Relaxed structures: Zr3VN4

In Zr3VN4, one V atom in 4 was replaced by Mo, Ta or Pb. All runs used one cell of 32 atoms, in which the atoms and the lattice relaxed.

Zr3VN4 (P4/mmm), spin-polarized, relaxed in PBE (VASP):
{"group": "P4/mmm", "cell": {"a": 4.523, "c": 4.526}, "sites": [["N", "1a", 0, 0, 0], ["N", "1c", 0.5, 0.5, 0], ["N", "2e", 0, 0.5, 0.5], ["V", "1d", 0.5, 0.5, 0.5], ["Zr", "1b", 0, 0, 0.5], ["Zr", "2f", 0, 0.5, 0]]}

Mo substituting for V in Zr3VN4 (P4/mmm), 1 in 4, spin-polarized, relaxed in PBE (VASP):
{"group": "P4/mmm", "cell": {"a": 6.399, "c": 9.056}, "sites": [["Mo", "1b", 0, 0, 0.5], ["N", "2g", 0, 0, 0.2436], ["N", "2h", 0.5, 0.5, 0.2491], ["N", "4i", 0, 0.5, 0.2512], ["N", "4j", 0.2504, 0.2504, 0], ["N", "4k", 0.2565, 0.2565, 0.5], ["V", "1a", 0, 0, 0], ["V", "1c", 0.5, 0.5, 0], ["V", "1d", 0.5, 0.5, 0.5], ["Zr", "2e", 0, 0.5, 0.5], ["Zr", "2f", 0, 0.5, 0], ["Zr", "8r", 0.2488, 0.2488, 0.2505]]}

Ta substituting for V in Zr3VN4 (P4/mmm), 1 in 4, spin-polarized, relaxed in PBE (VASP):
{"group": "P4/mmm", "cell": {"a": 6.407, "c": 9.063}, "sites": [["N", "2g", 0, 0, 0.25], ["N", "2h", 0.5, 0.5, 0.2481], ["N", "4i", 0, 0.5, 0.2503], ["N", "4j", 0.2507, 0.2507, 0], ["N", "4k", 0.249, 0.249, 0.5], ["Ta", "1b", 0, 0, 0.5], ["V", "1a", 0, 0, 0], ["V", "1c", 0.5, 0.5, 0], ["V", "1d", 0.5, 0.5, 0.5], ["Zr", "2e", 0, 0.5, 0.5], ["Zr", "2f", 0, 0.5, 0], ["Zr", "8r", 0.2505, 0.2505, 0.2479]]}

Pb substituting for V in Zr3VN4 (P4/mmm), 1 in 4, spin-polarized, relaxed in PBE (VASP):
32
Lattice="-4.5723 4.5723 0 -4.5724 -4.5724 0 0 0 9.1653" pbc="T T T"
Zr -4.556 -2.288 0.045
N -2.292 -2.288 0.029
Zr -6.865 0.02 0.045
N -4.578 -0.002 0.001
Zr -2.292 -0.024 0.045
N -0.006 -0.002 0.001
Zr -4.601 2.284 0.045
N -2.292 2.284 0.2
V -2.291 -2.289 2.2
N -4.568 -2.288 2.285
N -6.865 0.008 2.285
Zr -4.578 -0.002 2.298
N -2.292 -0.012 2.285
Zr -0.006 -0.002 2.298
N -4.588 2.284 2.285
V -2.292 2.284 2.295
N -2.292 2.284 4.382
Zr -4.548 -2.288 4.526
N -2.292 -2.288 4.489
Zr -6.865 0.029 4.526
Zr -2.292 -0.033 4.526
Zr -4.609 2.284 4.526
N -4.578 -0.002 4.57
N -0.006 -0.002 4.57
N -4.367 -2.288 6.867
N -2.292 -0.213 6.867
Zr -4.578 -0.002 6.855
Zr -0.006 -0.002 6.855
N -6.865 0.209 6.867
N -4.789 2.284 6.867
Pb -2.292 2.284 6.873
V -2.292 -2.288 7.101
